Relaxed structures: ScAlO3

In ScAlO3, one O atom in 24 (site 2 of 2) was replaced by S or Se. All runs used one cell of 40 atoms, in which the atoms and the lattice relaxed.

ScAlO3 (Pnma), relaxed in PBEsol+D3(BJ)-ATM:
{"group": "Pnma", "cell": {"a": 5.201, "b": 7.16, "c": 4.894}, "sites": [["Al", "4a", 0, 0, 0], ["O", "4c", 0.045, 0.75, 0.1224], ["O", "8d", 0.1939, 0.5622, 0.6899], ["Sc", "4c", 0.0712, 0.25, 0.4776]]}

ScAlO3 (Pnma), relaxed in r2SCAN+D3(BJ):
{"group": "Pnma", "cell": {"a": 5.211, "b": 7.181, "c": 4.913}, "sites": [["Al", "4a", 0, 0, 0], ["O", "4c", 0.044, 0.75, 0.1204], ["O", "8d", 0.1945, 0.5614, 0.691], ["Sc", "4c", 0.07, 0.25, 0.4784]]}

S substituting for O (site 2 of 2) in ScAlO3 (Pnma), 1 in 24, relaxed in HSE06:
40
Lattice="-5.2504 0.0014 -4.9473 5.3394 -0.0185 -5.0416 0.0138 -7.2639 -0.0125" pbc="T T T"
Al 0.106 -3.673 -9.981
O 0.321 -1.816 -9.443
O -0.939 -6.872 -8.461
O -1.002 -4.187 -8.503
Sc 0.478 -5.512 -7.552
Al -2.555 -3.661 -7.451
Sc -0.408 -1.478 -7.542
O -2.821 -5.477 -6.877
O 2.547 -5.486 -6.941
S 1.006 -3.162 -6.703
O 1.069 -0.345 -6.545
O 3.775 -3.199 -5.994
O 3.736 -0.482 -5.997
O -1.595 -0.457 -5.946
O -1.658 -3.272 -5.847
O -0.211 -5.489 -5.557
Sc -2.973 -1.871 -5.07
Sc 2.366 -1.779 -5.083
Al 0.035 -0.013 -4.961
Sc -2.232 -5.484 -4.913
Sc 3.06 -5.43 -4.913
Al -0.04 -3.626 -4.861
O 0.291 -1.8 -4.331
O 1.689 -6.834 -4.063
O -3.576 -4.111 -4.076
O -3.63 -6.833 -4.011
O 1.639 -4.116 -4.009
O -0.974 -6.819 -3.452
O -0.94 -4.126 -3.406
O -2.294 -1.823 -3.131
O 2.879 -1.828 -3.1
Sc 0.42 -5.48 -2.588
Al -2.436 -3.702 -2.556
Al 2.612 -7.256 -2.511
Al -2.589 -0.003 -2.493
Sc -0.324 -1.802 -2.346
O 1.027 -0.415 -1.562
O 1.049 -3.188 -1.548
O -0.224 -5.461 -0.616
Al 0.032 -7.235 -0.051

S substituting for O (site 2 of 2) in ScAlO3 (Pnma), 1 in 24, relaxed in r2SCAN:
40
Lattice="-5.2633 0.0018 -4.9541 5.3507 -0.0181 -5.0466 0.0138 -7.2634 -0.012" pbc="T T T"
Al 0.105 -3.674 -9.995
O 0.313 -1.819 -9.456
O -0.946 -6.87 -8.471
O -1.005 -4.178 -8.51
Sc 0.478 -5.512 -7.561
Al -2.564 -3.659 -7.459
Sc -0.415 -1.491 -7.546
O 2.556 -5.487 -6.951
O -2.824 -5.476 -6.887
S 1.012 -3.163 -6.708
O 1.068 -0.346 -6.551
O 3.786 -3.202 -6.003
O 3.743 -0.476 -6.003
O -1.599 -0.449 -5.951
O -1.654 -3.263 -5.859
O -0.211 -5.486 -5.563
Sc -2.983 -1.866 -5.078
Sc 2.372 -1.781 -5.088
Al 0.034 -0.011 -4.965
Sc -2.237 -5.485 -4.918
Sc 3.066 -5.431 -4.918
Al -0.039 -3.626 -4.866
O 0.288 -1.8 -4.339
O 1.689 -6.835 -4.065
O -3.585 -4.109 -4.081
O -3.639 -6.837 -4.017
O 1.644 -4.109 -4.014
O -0.979 -6.819 -3.452
O -0.943 -4.126 -3.412
O -2.301 -1.823 -3.137
O 2.88 -1.827 -3.099
Sc 0.423 -5.48 -2.589
Al -2.44 -3.702 -2.561
Al 2.62 -7.255 -2.513
Al -2.598 -0.005 -2.496
Sc -0.325 -1.799 -2.351
O 1.048 -3.189 -1.553
O 1.031 -0.412 -1.561
O -0.223 -5.463 -0.614
Al 0.03 -7.236 -0.047

S substituting for O (site 2 of 2) in ScAlO3 (Pnma), 1 in 24, relaxed in PBEsol:
40
Lattice="-5.2613 0.0044 -4.9413 5.3483 -0.0206 -5.0332 0.0173 -7.2538 -0.0118" pbc="T T T"
Al 0.107 -3.668 -9.965
O 0.321 -1.817 -9.418
O -0.997 -4.177 -8.48
O -0.941 -6.855 -8.442
Sc 0.485 -5.506 -7.542
Sc -0.423 -1.488 -7.524
Al -2.559 -3.651 -7.44
O -2.826 -5.463 -6.857
O 2.548 -5.48 -6.919
S 1.006 -3.157 -6.709
O 1.066 -0.356 -6.541
O 3.779 -3.193 -5.979
O 3.738 -0.485 -5.983
O -1.603 -0.453 -5.929
O -1.652 -3.248 -5.838
O -0.212 -5.476 -5.561
Sc -2.987 -1.859 -5.066
Sc 2.366 -1.786 -5.081
Al 0.035 -0.014 -4.955
Sc -2.227 -5.477 -4.901
Sc 3.069 -5.426 -4.902
Al -0.034 -3.621 -4.856
O 0.297 -1.799 -4.32
O 1.693 -6.818 -4.061
O -3.578 -4.108 -4.072
O -3.632 -6.819 -4.011
O 1.65 -4.108 -4.013
O -0.97 -6.806 -3.44
O -0.933 -4.13 -3.397
O -2.294 -1.821 -3.137
O 2.879 -1.823 -3.101
Sc 0.43 -5.475 -2.584
Al -2.436 -3.697 -2.552
Al 2.623 -7.244 -2.508
Al -2.599 -0.005 -2.489
Sc -0.327 -1.797 -2.341
O 1.048 -3.18 -1.552
O 1.025 -0.414 -1.563
O -0.229 -5.453 -0.623
Al 0.031 -7.226 -0.045

S substituting for O (site 2 of 2) in ScAlO3 (Pnma), 1 in 24, relaxed in PBEsol+D3(BJ)-ATM:
40
Lattice="-5.2406 0.0045 -4.9148 5.3262 -0.0208 -5.005 0.0175 -7.2042 -0.0119" pbc="T T T"
Al 0.106 -3.643 -9.909
O 0.313 -1.807 -9.368
O -0.942 -6.807 -8.394
O -0.993 -4.142 -8.429
Sc 0.486 -5.469 -7.507
Sc -0.428 -1.487 -7.478
Al -2.548 -3.626 -7.399
O 2.539 -5.443 -6.885
O -2.811 -5.424 -6.822
S 1.003 -3.136 -6.672
O 1.061 -0.356 -6.507
O 3.761 -3.171 -5.941
O 3.721 -0.479 -5.946
O -1.597 -0.446 -5.892
O -1.643 -3.223 -5.805
O -0.204 -5.437 -5.529
Sc 2.349 -1.772 -5.051
Sc -2.981 -1.842 -5.041
Sc -2.211 -5.44 -4.874
Sc 3.06 -5.391 -4.878
Al 0.034 -0.015 -4.928
Al -0.033 -3.596 -4.831
O 0.292 -1.788 -4.297
O -3.563 -4.081 -4.052
O -3.617 -6.774 -3.994
O 1.686 -6.772 -4.045
O 1.646 -4.078 -3.995
O -0.966 -6.761 -3.418
O -0.927 -4.099 -3.375
O -2.287 -1.81 -3.12
O 2.86 -1.81 -3.078
Sc 0.433 -5.436 -2.57
Al 2.614 -7.194 -2.496
Al -2.426 -3.671 -2.538
Al -2.59 -0.009 -2.477
Sc -0.329 -1.787 -2.327
O 1.021 -0.41 -1.555
O 1.043 -3.163 -1.545
O -0.225 -5.415 -0.617
Al 0.029 -7.178 -0.043

Se substituting for O (site 2 of 2) in ScAlO3 (Pnma), 1 in 24, relaxed in HSE06:
40
Lattice="-5.2507 0.0054 -4.9488 5.3797 -0.0145 -5.0852 0.0137 -7.3068 -0.0066" pbc="T T T"
Al 0.143 -3.696 -10.024
O 0.364 -1.809 -9.513
O -0.921 -6.879 -8.528
O -0.989 -4.228 -8.548
Sc 0.515 -5.562 -7.572
Sc -0.367 -1.361 -7.65
Al -2.524 -3.691 -7.462
O 2.589 -5.509 -6.972
O -2.806 -5.527 -6.893
Se 0.994 -3.146 -6.758
O 1.093 -0.3 -6.586
O 3.779 -0.473 -6.055
O 3.823 -3.199 -6.031
O -1.572 -0.484 -5.98
O -1.681 -3.36 -5.799
O -0.196 -5.531 -5.562
Sc -2.958 -1.907 -5.079
Sc 2.415 -1.739 -5.092
Al 0.039 -0.016 -4.979
Sc -2.221 -5.487 -4.932
Sc 3.085 -5.468 -4.929
Al -0.028 -3.644 -4.825
O 0.314 -1.805 -4.319
O 1.721 -6.9 -4.091
O -3.581 -4.142 -4.07
O -3.636 -6.856 -4.013
O 1.648 -4.167 -4.003
O -0.968 -6.845 -3.464
O -0.916 -4.156 -3.384
O 2.925 -1.851 -3.113
O -2.274 -1.828 -3.148
Sc 0.438 -5.519 -2.6
Al -2.56 -7.293 -2.519
Al 2.606 -7.31 -2.51
Al -2.408 -3.741 -2.547
Sc -0.318 -1.821 -2.333
O 1.065 -3.208 -1.55
O 1.03 -0.411 -1.587
O -0.224 -5.487 -0.634
Al 0.048 -7.256 -0.078

Se substituting for O (site 2 of 2) in ScAlO3 (Pnma), 1 in 24, relaxed in PBEsol:
40
Lattice="-5.2552 0.0077 -4.9483 5.3795 -0.0146 -5.0797 0.0154 -7.3018 -0.005" pbc="T T T"
Al 0.14 -3.692 -10.016
O 0.36 -1.805 -9.507
O -0.926 -6.867 -8.52
O -0.987 -4.225 -8.538
Sc 0.518 -5.557 -7.568
Sc -0.377 -1.363 -7.646
Al -2.524 -3.684 -7.458
O 2.588 -5.508 -6.959
O -2.806 -5.516 -6.883
Se 0.986 -3.139 -6.762
O 1.088 -0.306 -6.585
O 3.817 -3.191 -6.019
O -1.578 -0.478 -5.972
O 3.774 -0.474 -6.045
O -1.683 -3.352 -5.791
O -0.195 -5.523 -5.566
Sc -2.965 -1.898 -5.082
Sc 2.41 -1.746 -5.091
Al 0.038 -0.018 -4.976
Sc -2.216 -5.483 -4.924
Sc 3.085 -5.468 -4.922
Al -0.026 -3.64 -4.822
O 0.317 -1.804 -4.311
O 1.721 -6.89 -4.088
O -3.582 -4.142 -4.067
O -3.635 -6.852 -4.014
O 1.655 -4.161 -4.005
O -0.969 -6.835 -3.458
O -0.913 -4.159 -3.375
O -2.277 -1.83 -3.154
O 2.92 -1.845 -3.11
Sc 0.444 -5.517 -2.597
Al -2.564 -7.294 -2.516
Al 2.611 -7.302 -2.508
Al -2.409 -3.738 -2.543
Sc -0.321 -1.819 -2.331
O 1.064 -3.201 -1.554
O 1.027 -0.41 -1.589
O -0.228 -5.482 -0.638
Al 0.047 -7.249 -0.076

Se substituting for O (site 2 of 2) in ScAlO3 (Pnma), 1 in 24, relaxed in PBEsol+D3(BJ)-ATM:
40
Lattice="-5.2379 0.0085 -4.9249 5.3559 -0.0169 -5.0495 0.0175 -7.247 -0.006" pbc="T T T"
Al 0.136 -3.665 -9.962
O 0.349 -1.796 -9.455
O -0.93 -6.817 -8.473
O -0.984 -4.186 -8.488
Sc -0.391 -1.368 -7.596
Sc 0.516 -5.517 -7.534
Al -2.516 -3.656 -7.419
O 2.578 -5.473 -6.926
O -2.792 -5.472 -6.848
Se 0.985 -3.118 -6.73
O 1.079 -0.309 -6.55
O 3.796 -3.174 -5.981
O 3.754 -0.473 -6.007
O -1.575 -0.463 -5.935
O -1.675 -3.316 -5.765
O -0.19 -5.477 -5.538
Sc -2.961 -1.874 -5.061
Sc 2.391 -1.738 -5.061
Sc -2.202 -5.449 -4.896
Sc 3.074 -5.423 -4.901
Al 0.036 -0.017 -4.947
Al -0.027 -3.612 -4.802
O 0.313 -1.79 -4.288
O 1.715 -6.837 -4.072
O -3.568 -4.112 -4.051
O -3.623 -6.809 -3.999
O 1.652 -4.123 -3.991
O -0.964 -6.785 -3.436
O -0.905 -4.128 -3.356
O -2.27 -1.819 -3.141
O 2.897 -1.831 -3.085
Sc 0.449 -5.474 -2.582
Al 2.606 -7.245 -2.499
Al -2.399 -3.71 -2.535
Al -2.575 0 -2.498
Sc -0.324 -1.806 -2.317
O 1.024 -0.407 -1.579
O 1.06 -3.18 -1.549
O -0.226 -5.441 -0.632
Al 0.043 -7.199 -0.074
